Relaxed structures: BaSrTi2O6

One point defect at a time was put into BaSrTi2O6: O vacancy (site 1 of 3); Ti vacancy; H interstitial. The perfect cell has 30 atoms. Its lattice was held, and the atoms relaxed.

A neutral O vacancy (site 1 of 3) in BaSrTi2O6 (P4/mmm), 30-atom cell, spin-polarized, relaxed in PBE (Quantum ESPRESSO):
29
Lattice="-3.9835 -3.9835 0 0 0 -7.9633 7.9669 -3.9835 0" pbc="T T T"
O 1.992 -1.992 -7.952
O 2.027 -5.976 -7.907
O 5.94 -5.974 -7.907
Ti 1.833 -5.957 -5.956
Ti -1.833 -2.01 -5.956
O -0.002 -5.859 -5.864
O -2.143 -3.951 -5.911
O 2.143 -4.016 -5.911
O 5.975 -3.983 -5.911
O 0.002 -2.108 -5.864
Ti 1.992 -1.992 -5.938
O 2.139 -5.985 -4.019
O 5.827 -5.966 -4.019
O 1.992 -1.992 -3.99
Sr 0 -3.983 -3.911
Sr 3.971 -3.957 -3.913
Sr 0.012 -0.027 -3.913
O 0.027 -5.975 -2.087
Ti 2.019 -5.98 -2.064
Ti 5.948 -5.971 -2.064
O -1.994 -3.981 -2.065
O 1.994 -3.986 -2.065
O 5.975 -3.983 -2.062
O -0.027 -1.992 -2.087
O 3.983 -5.975 -1.997
Ti 1.992 -1.992 -2.046
Ba 0 -3.983 -0.063
Ba 3.983 -3.965 -0.05
Ba 0.001 -0.018 -0.05

A neutral Ti vacancy in BaSrTi2O6 (P4/mmm), 30-atom cell, spin-polarized, relaxed in PBE (Quantum ESPRESSO):
{"group": "Cmm2", "cell": {"a": 5.633, "b": 16.9, "c": 7.963}, "sites": [["Ba", "2a", 0, 0, 0.0129], ["Ba", "4e", 0, 0.3398, 0.0068], ["O", "2b", 0, 0.5, 0.5029], ["O", "2b", 0, 0.5, 0.9715], ["O", "4c", 0.25, 0.25, 0.2553], ["O", "4c", 0.25, 0.25, 0.7532], ["O", "4e", 0, 0.1661, 0.9993], ["O", "4e", 0, 0.1761, 0.5066], ["O", "8f", 0.2335, 0.0902, 0.2672], ["O", "8f", 0.2474, 0.0844, 0.7348], ["Sr", "2a", 0, 0, 0.4865], ["Sr", "4e", 0, 0.3407, 0.4919], ["Ti", "2b", 0, 0.5, 0.7425], ["Ti", "4e", 0, 0.167, 0.2535], ["Ti", "4e", 0, 0.1686, 0.7437]]}

A neutral H interstitial in BaSrTi2O6 (P4/mmm), 30-atom cell, relaxed in PBE (Quantum ESPRESSO):
{"group": "P2/m", "cell": {"a": 5.633, "b": 7.963, "c": 8.907, "beta": 108.43}, "sites": [["Ba", "1c", 0, 0, 0.5], ["Ba", "2m", 0.3902, 0, 0.1854], ["H", "1a", 0, 0, 0], ["O", "1g", 0.5, 0, 0.5], ["O", "1h", 0.5, 0.5, 0.5], ["O", "2i", 0, 0.301, 0], ["O", "2j", 0.5, 0.2567, 0], ["O", "2m", 0.1043, 0, 0.8874], ["O", "2n", 0.1783, 0.5, 0.818], ["O", "4o", 0.1726, 0.257, 0.3282], ["O", "4o", 0.3177, 0.2471, 0.6634], ["Sr", "1f", 0, 0.5, 0.5], ["Sr", "2n", 0.3534, 0.5, 0.1746], ["Ti", "2l", 0.5, 0.2537, 0.5], ["Ti", "4o", 0.1526, 0.2647, 0.8388]]}
